Relaxed structures: C2HO2

In C2HO2, one O atom in 16 (site 4 of 4) was replaced by N or Br. All runs used one cell of 40 atoms, in which the atoms and the lattice relaxed.

C2HO2 (P21/m), relaxed in r2SCAN+D3(BJ) (VASP):
{"group": "P2_1/m", "cell": {"a": 6.073, "b": 5.105, "c": 6.085, "beta": 90.06}, "sites": [["C", "2e", 0.0796, 0.25, 0.1874], ["C", "2e", 0.1801, 0.25, 0.4109], ["C", "2e", 0.3013, 0.25, 0.0946], ["C", "2e", 0.3968, 0.25, 0.3083], ["H", "2e", 0.2661, 0.25, 0.7758], ["H", "2e", 0.2829, 0.75, 0.7297], ["O", "2e", 0.1072, 0.25, 0.6014], ["O", "2e", 0.1097, 0.75, 0.8897], ["O", "2e", 0.386, 0.25, 0.9011], ["O", "2e", 0.408, 0.75, 0.6098]]}

C2HO2 (P21/m), relaxed in rev-vdW-DF2 (VASP):
{"group": "P2_1/m", "cell": {"a": 6.096, "b": 5.194, "c": 6.104, "beta": 90.03}, "sites": [["C", "2e", 0.0806, 0.25, 0.1878], ["C", "2e", 0.1807, 0.25, 0.4107], ["C", "2e", 0.3019, 0.25, 0.0944], ["C", "2e", 0.3975, 0.25, 0.3086], ["H", "2e", 0.2642, 0.25, 0.7732], ["H", "2e", 0.2799, 0.75, 0.7316], ["O", "2e", 0.107, 0.25, 0.6017], ["O", "2e", 0.1093, 0.75, 0.8896], ["O", "2e", 0.3863, 0.25, 0.9008], ["O", "2e", 0.4074, 0.75, 0.6096]]}

N substituting for O (site 4 of 4) in C2HO2 (P21/m), 1 in 16, spin-polarized, relaxed in r2SCAN+D3(BJ) (VASP):
40
Lattice="-6.1066 5.1225 0.0124 6.1066 5.1225 -0.0124 0.0241 -5.1225 -6.1065" pbc="T T T"
C 1.833 -1.281 -5.47
O -2.332 1.259 -5.502
O 3.774 1.302 -5.515
N -0.654 3.842 -5.473
C 1.877 3.842 -5.537
O -0.653 -1.281 -5.401
C 0.502 3.842 -5.011
C 0.498 -1.281 -4.921
H -1.509 3.842 -4.816
H -1.614 1.262 -4.733
H 4.492 1.3 -4.745
H -1.696 -1.281 -4.451
C 2.44 -1.281 -4.164
C 2.453 3.842 -4.246
O -0.66 1.269 -3.657
O -2.512 3.842 -3.683
O 3.637 3.842 -3.736
O -0.66 6.414 -3.657
C 1.084 -1.281 -3.557
C 1.147 3.842 -3.613
C -1.106 1.285 -2.501
O 0.682 3.842 -2.48
C -1.106 6.399 -2.501
O 0.633 -1.281 -2.403
O -3.609 1.258 -2.361
O 2.498 1.303 -2.373
C -2.42 1.279 -1.87
C -2.42 6.404 -1.87
H 1.736 1.31 -1.649
H 1.736 6.374 -1.649
H -4.494 3.842 -1.358
H 1.644 3.842 -1.288
C -0.489 1.309 -1.143
C -0.489 6.375 -1.143
O 0.664 1.328 -0.685
O 0.664 6.356 -0.685
C -1.836 1.299 -0.571
O -3.756 3.842 -0.601
C -1.836 6.385 -0.571
O 2.339 3.842 -0.543

N substituting for O (site 4 of 4) in C2HO2 (P21/m), 1 in 16, spin-polarized, relaxed in rev-vdW-DF2 (VASP):
40
Lattice="-6.1401 5.2093 0.0358 6.1401 5.2093 -0.0358 0.0476 -5.2093 -6.1153" pbc="T T T"
N -0.607 3.907 -5.558
C 1.851 -1.302 -5.505
O -2.316 1.295 -5.499
O 3.824 1.309 -5.535
C 1.918 3.907 -5.533
O -0.649 -1.302 -5.431
C 0.507 -1.302 -4.956
C 0.533 3.907 -5.024
H -1.427 3.907 -4.895
H -1.582 1.297 -4.705
H 4.558 1.308 -4.741
H -1.718 -1.302 -4.411
C 2.456 -1.302 -4.18
C 2.477 3.907 -4.234
O -0.647 1.291 -3.657
O -2.543 3.907 -3.654
O 3.67 3.907 -3.711
O -0.647 6.523 -3.657
C 1.082 -1.302 -3.581
C 1.157 3.907 -3.626
C -1.105 1.304 -2.494
O 0.681 3.907 -2.48
C -1.105 6.51 -2.494
O 0.626 -1.302 -2.429
O -3.62 1.282 -2.353
O 2.52 1.323 -2.389
C -2.424 1.298 -1.865
C -2.424 6.516 -1.865
H 1.748 1.333 -1.65
H 1.748 6.481 -1.65
H -4.488 3.907 -1.311
H 1.617 3.907 -1.349
C -0.486 1.323 -1.135
C -0.486 6.491 -1.135
O 0.675 1.349 -0.681
O 0.675 6.465 -0.681
C -1.838 1.309 -0.558
O -3.749 3.907 -0.568
O 2.33 3.907 -0.569
C -1.838 6.505 -0.558

Br substituting for O (site 4 of 4) in C2HO2 (P21/m), 1 in 16, spin-polarized, relaxed in r2SCAN+D3(BJ) (VASP):
40
Lattice="-6.2082 5.4521 0.1116 6.2082 5.4521 -0.1116 0.1245 -5.4521 -6.0886" pbc="T T T"
Br -0.781 4.089 -5.872
O 3.921 1.571 -5.635
C 1.951 -1.363 -5.469
O -2.287 1.155 -5.523
C 2.172 4.089 -5.498
O -0.559 -1.363 -5.413
C 0.833 4.089 -5.005
C 0.573 -1.363 -4.935
H 4.625 1.517 -4.843
H -1.583 1.209 -4.731
H -1.601 -1.363 -4.207
C 2.713 4.089 -4.174
C 2.472 -1.363 -4.148
H -1.842 4.089 -4.07
O -0.679 1.362 -3.674
O -0.679 6.817 -3.674
C 1.16 -1.363 -3.553
C 1.348 4.089 -3.632
O 3.906 4.089 -3.596
O -2.586 4.089 -3.417
O 2.55 1.349 -2.468
C -1.144 1.445 -2.524
O 0.828 4.089 -2.503
C -1.144 6.733 -2.524
O 0.737 -1.363 -2.392
O -3.658 1.377 -2.357
C -2.455 1.459 -1.889
C -2.455 6.719 -1.889
H 1.81 1.404 -1.752
H 1.81 6.774 -1.752
H 1.68 4.089 -1.363
C -0.512 1.536 -1.178
H -4.389 4.089 -1.206
C -0.512 6.642 -1.178
O 0.648 1.537 -0.751
O 0.648 6.641 -0.751
C -1.87 1.552 -0.597
C -1.87 6.626 -0.597
O -3.653 4.089 -0.485
O 2.368 4.089 -0.547

Br substituting for O (site 4 of 4) in C2HO2 (P21/m), 1 in 16, spin-polarized, relaxed in rev-vdW-DF2 (VASP):
40
Lattice="-6.2281 5.522 0.1213 6.2281 5.522 -0.1213 0.1341 -5.522 -6.1037" pbc="T T T"
Br -0.77 4.141 -5.912
O 3.938 1.57 -5.646
C 1.968 -1.38 -5.496
O -2.291 1.191 -5.525
C 2.199 4.141 -5.518
O -0.556 -1.38 -5.421
C 0.588 -1.38 -4.951
C 0.848 4.141 -5.026
H 4.659 1.517 -4.832
H -1.569 1.244 -4.711
H -1.588 -1.38 -4.219
C 2.494 -1.38 -4.169
C 2.732 4.141 -4.189
H -1.828 4.141 -4.096
O -0.676 1.379 -3.676
C 1.356 4.141 -3.655
O -0.676 6.904 -3.676
C 1.181 -1.38 -3.571
O 3.925 4.141 -3.606
O -2.577 4.141 -3.43
O 2.554 1.369 -2.481
C -1.151 1.458 -2.519
O 0.83 4.141 -2.518
C -1.151 6.825 -2.519
O 0.756 -1.38 -2.401
O -3.674 1.392 -2.36
C -2.466 1.47 -1.888
C -2.466 6.813 -1.888
H 1.802 1.421 -1.752
H 1.802 6.862 -1.752
H 1.667 4.141 -1.409
C -0.52 1.541 -1.17
H -4.396 4.141 -1.218
C -0.52 6.741 -1.17
O 0.649 1.544 -0.742
O 0.649 6.739 -0.742
C -1.881 1.554 -0.587
O 2.373 4.141 -0.564
C -1.881 6.729 -0.587
O -3.649 4.141 -0.481
